Relaxed structures: MgGeN2

Films of MgGeN2 with (100) faces were cut to different thicknesses. Each has the bulk's composition, and bare surfaces. Indices refer to the conventional cell of the ordered crystal (Pna21). The in-plane lattice was held at the bulk's, and all atoms relaxed.

The (100) surface of MgGeN2 (Pna21), 5.5 Å film, relaxed in LDA (VASP):
16
Lattice="6.5625 0 0 0 5.1356 0 0 0 16.8141" pbc="T T F"
N 4.198 0.507 6.551
Mg 4.113 2.48 6.657
N 0.726 0.721 6.796
Ge 0.804 2.454 7.047
Ge 5.694 0.009 7.32
Mg 2.487 5.122 7.346
N 5.834 3.288 7.35
N 2.394 3.084 7.551
N 5.675 0.517 9.263
N 2.553 0.721 9.464
Ge 2.412 2.577 9.494
Mg 5.768 2.555 9.468
Ge 4.085 5.022 9.767
N 4.007 3.289 10.018
Mg 0.832 5.047 10.157
N 0.917 3.075 10.263

The (100) surface of MgGeN2 (Pna21), 8.2 Å film, relaxed in LDA (VASP):
24
Lattice="6.5625 0 0 0 5.1356 0 0 0 19.547" pbc="T T F"
N 4.185 0.511 6.502
Mg 4.091 2.486 6.609
N 0.706 0.7 6.855
Ge 0.767 2.437 7.023
Mg 2.513 0.007 7.41
Ge 5.631 0.024 7.389
N 5.807 3.284 7.371
N 2.358 3.089 7.574
N 5.628 0.475 9.267
N 2.585 0.691 9.423
Ge 2.47 2.534 9.407
Mg 5.719 2.558 9.393
N 3.977 3.259 10.124
Ge 4.093 5.102 10.14
Mg 0.843 5.125 10.154
N 0.935 3.043 10.28
N 4.204 0.522 11.973
Mg 4.05 2.574 12.137
N 0.756 0.717 12.176
Ge 0.932 2.592 12.158
Ge 5.795 5.005 12.524
N 5.856 3.268 12.692
Mg 2.471 5.054 12.938
N 2.378 3.079 13.045

The (100) surface of MgGeN2 (Pna21), 10.9 Å film, relaxed in LDA (VASP):
32
Lattice="6.5625 0 0 0 5.1356 0 0 0 22.2798" pbc="T T F"
N 4.186 0.509 6.501
Mg 4.098 2.486 6.603
N 0.721 0.698 6.848
Ge 0.783 2.434 7.013
Mg 2.525 0.008 7.44
Ge 5.639 0.027 7.383
N 5.822 3.284 7.362
N 2.368 3.086 7.589
N 5.639 0.479 9.249
Ge 2.492 2.519 9.411
Mg 5.73 2.56 9.367
N 2.596 0.681 9.455
N 3.994 3.258 10.134
Mg 0.822 0 10.192
Ge 4.131 5.113 10.182
N 0.953 3.056 10.297
N 4.234 0.488 11.983
N 0.713 0.69 12.146
Ge 0.85 2.545 12.098
Mg 4.103 2.568 12.088
N 5.877 3.249 12.825
Mg 2.449 5.128 12.913
Ge 5.773 5.087 12.868
N 2.358 3.046 13.031
N 5.649 0.518 14.691
Mg 5.806 2.576 14.84
N 2.54 0.717 14.918
Ge 2.358 2.595 14.897
Ge 4.064 5.002 15.267
N 4.003 3.265 15.432
Mg 0.817 5.054 15.677
N 0.905 3.077 15.779

The (100) surface of MgGeN2 (Pna21), 13.7 Å film, relaxed in LDA (VASP):
40
Lattice="6.5625 0 0 0 5.1356 0 0 0 25.0126" pbc="T T F"
N 4.172 0.508 6.509
Mg 4.084 2.486 6.608
N 0.708 0.696 6.84
Ge 0.768 2.431 7.01
Mg 2.509 0.007 7.444
Ge 5.628 0.027 7.385
N 5.809 3.283 7.363
N 2.351 3.085 7.592
N 5.634 0.477 9.249
Ge 2.477 2.517 9.412
Mg 5.72 2.56 9.365
N 2.58 0.68 9.458
N 3.98 3.26 10.129
Mg 0.809 0.001 10.218
Ge 4.122 5.116 10.179
N 0.941 3.054 10.309
N 4.224 0.493 11.971
Ge 0.825 2.531 12.102
Mg 4.091 2.569 12.07
N 0.701 0.681 12.176
N 5.861 3.249 12.837
Mg 2.472 0.001 12.943
Ge 5.738 5.098 12.911
N 2.338 3.061 13.042
N 5.622 0.486 14.703
Ge 2.441 2.548 14.834
Mg 5.754 2.568 14.794
N 2.582 0.692 14.883
N 3.982 3.248 15.555
Mg 0.842 5.128 15.647
Ge 4.086 5.085 15.601
N 0.928 3.045 15.764
N 4.212 0.518 17.42
N 0.753 0.716 17.65
Ge 0.934 2.595 17.628
Mg 4.054 2.575 17.569
Ge 5.794 4.999 18.003
N 5.854 3.264 18.173
Mg 2.479 5.053 18.405
N 2.391 3.076 18.504
